Relaxed structures: CuAlO2

The amount of Ru in CuAlO2 was varied, by putting it in place of one Al atom in cells of 72, 32 and 16 atoms. In each cell the atoms and the lattice relaxed.

CuAlO2 (P63/mmc), relaxed in AM05 (VASP):
{"group": "P6_3/mmc", "cell": {"a": 2.853, "c": 11.287}, "sites": [["Al", "2a", 0, 0, 0], ["Cu", "2c", "1/3", "2/3", 0.25], ["O", "4f", "1/3", "2/3", 0.0855]]}

CuAlO2 (P63/mmc), relaxed in OFR2 (VASP):
{"group": "P6_3/mmc", "cell": {"a": 2.846, "c": 11.296}, "sites": [["Al", "2a", 0, 0, 0], ["Cu", "2c", "1/3", "2/3", 0.25], ["O", "4f", "1/3", "2/3", 0.0856]]}

CuAlO2 (P63/mmc), relaxed in PBE0-1/3 (VASP):
{"group": "P6_3/mmc", "cell": {"a": 2.844, "c": 11.273}, "sites": [["Al", "2a", 0, 0, 0], ["Cu", "2c", "1/3", "2/3", 0.25], ["O", "4f", "1/3", "2/3", 0.085]]}

Ru substituting for Al in CuAlO2 (P63/mmc), 5.56% Ru, spin-polarized, relaxed in r2SCAN (our DFT code):
{"group": "P-3m1", "cell": {"a": 8.583, "c": 11.296}, "sites": [["Al", "1b", 0, 0, 0.5], ["Al", "2d", "1/3", "2/3", 0.4995], ["Al", "2d", "1/3", "2/3", 0.9988], ["Al", "6g", 0, 0.3363, 0], ["Al", "6h", 0, 0.3334, 0.5], ["Cu", "6i", 0.1115, 0.5558, 0.2497], ["Cu", "6i", 0.1129, 0.2257, 0.2507], ["Cu", "6i", 0.2224, 0.4447, 0.7493], ["O", "6i", 0.1109, 0.5555, 0.4147], ["O", "6i", 0.111, 0.222, 0.4152], ["O", "6i", 0.1119, 0.556, 0.0846], ["O", "6i", 0.1201, 0.2402, 0.0875], ["O", "6i", 0.2223, 0.4446, 0.5846], ["O", "6i", 0.2224, 0.4448, 0.9135], ["Ru", "1a", 0, 0, 0]]}

Ru substituting for Al in CuAlO2 (P63/mmc), 5.56% Ru, spin-polarized, relaxed in PBEsol (our DFT code):
{"group": "P-3m1", "cell": {"a": 8.591, "c": 11.267}, "sites": [["Al", "1b", 0, 0, 0.5], ["Al", "2d", "1/3", "2/3", 0.4995], ["Al", "2d", "1/3", "2/3", 0.999], ["Al", "6g", 0, 0.3358, 0], ["Al", "6h", 0, 0.3334, 0.5], ["Cu", "6i", 0.1115, 0.5558, 0.2497], ["Cu", "6i", 0.1127, 0.2253, 0.2506], ["Cu", "6i", 0.2223, 0.4446, 0.7494], ["O", "6i", 0.1109, 0.5555, 0.4143], ["O", "6i", 0.111, 0.2219, 0.4147], ["O", "6i", 0.1119, 0.5559, 0.0852], ["O", "6i", 0.1195, 0.2391, 0.0878], ["O", "6i", 0.2223, 0.4446, 0.5851], ["O", "6i", 0.2223, 0.4446, 0.9132], ["Ru", "1a", 0, 0, 0]]}

Ru substituting for Al in CuAlO2 (P63/mmc), 5.56% Ru, spin-polarized, relaxed in r2SCAN+rVV10 (our DFT code):
{"group": "P-3m1", "cell": {"a": 8.555, "c": 11.281}, "sites": [["Al", "1b", 0, 0, 0.5], ["Al", "2d", "1/3", "2/3", 0.4995], ["Al", "2d", "1/3", "2/3", 0.9989], ["Al", "6g", 0, 0.3362, 0], ["Al", "6h", 0, 0.3334, 0.5], ["Cu", "6i", 0.1115, 0.5558, 0.2497], ["Cu", "6i", 0.1127, 0.2255, 0.2508], ["Cu", "6i", 0.2223, 0.4447, 0.7493], ["O", "6i", 0.1109, 0.5555, 0.4146], ["O", "6i", 0.111, 0.222, 0.4151], ["O", "6i", 0.1119, 0.556, 0.0848], ["O", "6i", 0.1202, 0.2403, 0.0877], ["O", "6i", 0.2223, 0.4446, 0.5848], ["O", "6i", 0.2223, 0.4447, 0.9134], ["Ru", "1a", 0, 0, 0]]}

Ru substituting for Al in CuAlO2 (P63/mmc), 5.56% Ru, spin-polarized, relaxed in HSE06 (our DFT code):
{"group": "P-3m1", "cell": {"a": 8.612, "c": 11.288}, "sites": [["Al", "1b", 0, 0, 0.5], ["Al", "2d", "1/3", "2/3", 0.4994], ["Al", "2d", "1/3", "2/3", 0.9987], ["Al", "6g", 0, 0.3363, 0], ["Al", "6h", 0, 0.3334, 0.5], ["Cu", "6i", 0.1114, 0.5557, 0.2497], ["Cu", "6i", 0.1126, 0.2253, 0.2508], ["Cu", "6i", 0.2224, 0.4449, 0.7492], ["O", "6i", 0.1109, 0.5554, 0.4148], ["O", "6i", 0.111, 0.222, 0.4154], ["O", "6i", 0.1119, 0.556, 0.0844], ["O", "6i", 0.1193, 0.2387, 0.0868], ["O", "6i", 0.2223, 0.4446, 0.5844], ["O", "6i", 0.2224, 0.4448, 0.9136], ["Ru", "1a", 0, 0, 0]]}

Ru substituting for Al in CuAlO2 (P63/mmc), 5.56% Ru, spin-polarized, relaxed in PBE0-1/3 (our DFT code):
{"group": "P-3m1", "cell": {"a": 8.585, "c": 11.259}, "sites": [["Al", "1b", 0, 0, 0.5], ["Al", "2d", "1/3", "2/3", 0.4994], ["Al", "2d", "1/3", "2/3", 0.9987], ["Al", "6g", 0, 0.3364, 0], ["Al", "6h", 0, 0.3334, 0.5], ["Cu", "6i", 0.1113, 0.5557, 0.2497], ["Cu", "6i", 0.1127, 0.2255, 0.2509], ["Cu", "6i", 0.2224, 0.4449, 0.7492], ["O", "6i", 0.1109, 0.5554, 0.4148], ["O", "6i", 0.111, 0.222, 0.4153], ["O", "6i", 0.112, 0.556, 0.0844], ["O", "6i", 0.1193, 0.2386, 0.0868], ["O", "6i", 0.2223, 0.4446, 0.5844], ["O", "6i", 0.2224, 0.4448, 0.9136], ["Ru", "1a", 0, 0, 0]]}

Ru substituting for Al in CuAlO2 (P63/mmc), 12.5% Ru, spin-polarized, relaxed in r2SCAN (our DFT code):
{"group": "P-3m1", "cell": {"a": 5.765, "c": 11.298}, "sites": [["Al", "1b", 0, 0, 0.5], ["Al", "3e", 0, 0.5, 0], ["Al", "3f", 0, 0.5, 0.5], ["Cu", "2d", "1/3", "2/3", 0.7492], ["Cu", "6i", 0.1682, 0.3365, 0.2509], ["O", "2d", "1/3", "2/3", 0.5843], ["O", "2d", "1/3", "2/3", 0.913], ["O", "6i", 0.1665, 0.333, 0.4156], ["O", "6i", 0.1778, 0.3557, 0.0875], ["Ru", "1a", 0, 0, 0]]}

Ru substituting for Al in CuAlO2 (P63/mmc), 12.5% Ru, spin-polarized, relaxed in PBEsol (our DFT code):
{"group": "P-3m1", "cell": {"a": 5.755, "c": 11.288}, "sites": [["Al", "1b", 0, 0, 0.5], ["Al", "3e", 0, 0.5, 0], ["Al", "3f", 0, 0.5, 0.5], ["Cu", "2d", "1/3", "2/3", 0.7494], ["Cu", "6i", 0.169, 0.338, 0.2512], ["O", "2d", "1/3", "2/3", 0.5851], ["O", "2d", "1/3", "2/3", 0.9131], ["O", "6i", 0.1665, 0.3331, 0.4152], ["O", "6i", 0.1765, 0.353, 0.0883], ["Ru", "1a", 0, 0, 0]]}

Ru substituting for Al in CuAlO2 (P63/mmc), 12.5% Ru, spin-polarized, relaxed in r2SCAN+rVV10 (our DFT code):
{"group": "P-3m1", "cell": {"a": 5.745, "c": 11.283}, "sites": [["Al", "1b", 0, 0, 0.5], ["Al", "3e", 0, 0.5, 0], ["Al", "3f", 0, 0.5, 0.5], ["Cu", "2d", "1/3", "2/3", 0.7492], ["Cu", "6i", 0.168, 0.336, 0.251], ["O", "2d", "1/3", "2/3", 0.5845], ["O", "2d", "1/3", "2/3", 0.913], ["O", "6i", 0.1665, 0.333, 0.4154], ["O", "6i", 0.1779, 0.3558, 0.0877], ["Ru", "1a", 0, 0, 0]]}

Ru substituting for Al in CuAlO2 (P63/mmc), 25% Ru, spin-polarized, relaxed in r2SCAN (our DFT code):
16
Lattice="2.8603 0 0 -1.4302 2.4771 0 0 0 23.0404" pbc="T T T"
Ru 0 0 0
O 0 1.651 1.219
Cu 0 1.651 3.055
O 0 1.651 4.922
Al 0 0 5.882
O 1.43 0.826 6.841
Cu 1.43 0.826 8.701
O 1.43 0.826 10.561
Al 0 0 11.52
O 0 1.651 12.479
Cu 0 1.651 14.339
O 0 1.651 16.199
Al 0 0 17.159
O 1.43 0.826 18.118
Cu 1.43 0.826 19.985
O 1.43 0.826 21.822

Ru substituting for Al in CuAlO2 (P63/mmc), 25% Ru, spin-polarized, relaxed in PBEsol (our DFT code):
16
Lattice="2.8531 0 0 -1.4265 2.4708 0 0 0 23.0089" pbc="T T T"
Ru 0 0 0
O 0 1.647 1.217
Cu 0 1.647 3.047
O 0 1.647 4.908
Al 0 0 5.873
O 1.427 0.824 6.837
Cu 1.427 0.824 8.689
O 1.427 0.824 10.54
Al 0 0 11.504
O 0 1.647 12.469
Cu 0 1.647 14.32
O 0 1.647 16.172
Al 0 0 17.136
O 1.427 0.824 18.101
Cu 1.427 0.824 19.961
O 1.427 0.824 21.792

Ru substituting for Al in CuAlO2 (P63/mmc), 25% Ru, spin-polarized, relaxed in AM05 (VASP):
16
Lattice="2.856 0 0 -1.428 2.4734 0 0 0 23.048" pbc="T T T"
Ru 0 0 0
O 0 1.649 1.214
Cu 0 1.649 3.052
O 0 1.649 4.917
Al 0 0 5.882
O 1.428 0.824 6.847
Cu 1.428 0.824 8.703
O 1.428 0.824 10.559
Al 0 0 11.524
O 0 1.649 12.489
Cu 0 1.649 14.345
O 0 1.649 16.201
Al 0 0 17.166
O 1.428 0.824 18.131
Cu 1.428 0.824 19.996
O 1.428 0.824 21.834

Ru substituting for Al in CuAlO2 (P63/mmc), 25% Ru, spin-polarized, relaxed in r2SCAN+rVV10 (our DFT code):
16
Lattice="2.8494 0 0 -1.4247 2.4677 0 0 0 23.0174" pbc="T T T"
Ru 0 0 0
O 0 1.645 1.222
Cu 0 1.645 3.054
O 0 1.645 4.916
Al 0 0 5.877
O 1.425 0.823 6.837
Cu 1.425 0.823 8.693
O 1.425 0.823 10.549
Al 0 0 11.509
O 0 1.645 12.469
Cu 0 1.645 14.325
O 0 1.645 16.181
Al 0 0 17.141
O 1.425 0.823 18.101
Cu 1.425 0.823 19.964
O 1.425 0.823 21.796

Ru substituting for Al in CuAlO2 (P63/mmc), 25% Ru, spin-polarized, relaxed in OFR2 (VASP):
16
Lattice="2.8573 0 0 -1.4287 2.4745 0 0 0 23.05" pbc="T T T"
Ru 0 0 0
O 0 1.65 1.219
Cu 0 1.65 3.054
O 0 1.65 4.919
Al 0 0 5.883
O 1.429 0.825 6.847
Cu 1.429 0.825 8.704
O 1.429 0.825 10.562
Al 0 0 11.525
O 0 1.65 12.488
Cu 0 1.65 14.346
O 0 1.65 16.203
Al 0 0 17.167
O 1.429 0.825 18.131
Cu 1.429 0.825 19.996
O 1.429 0.825 21.831
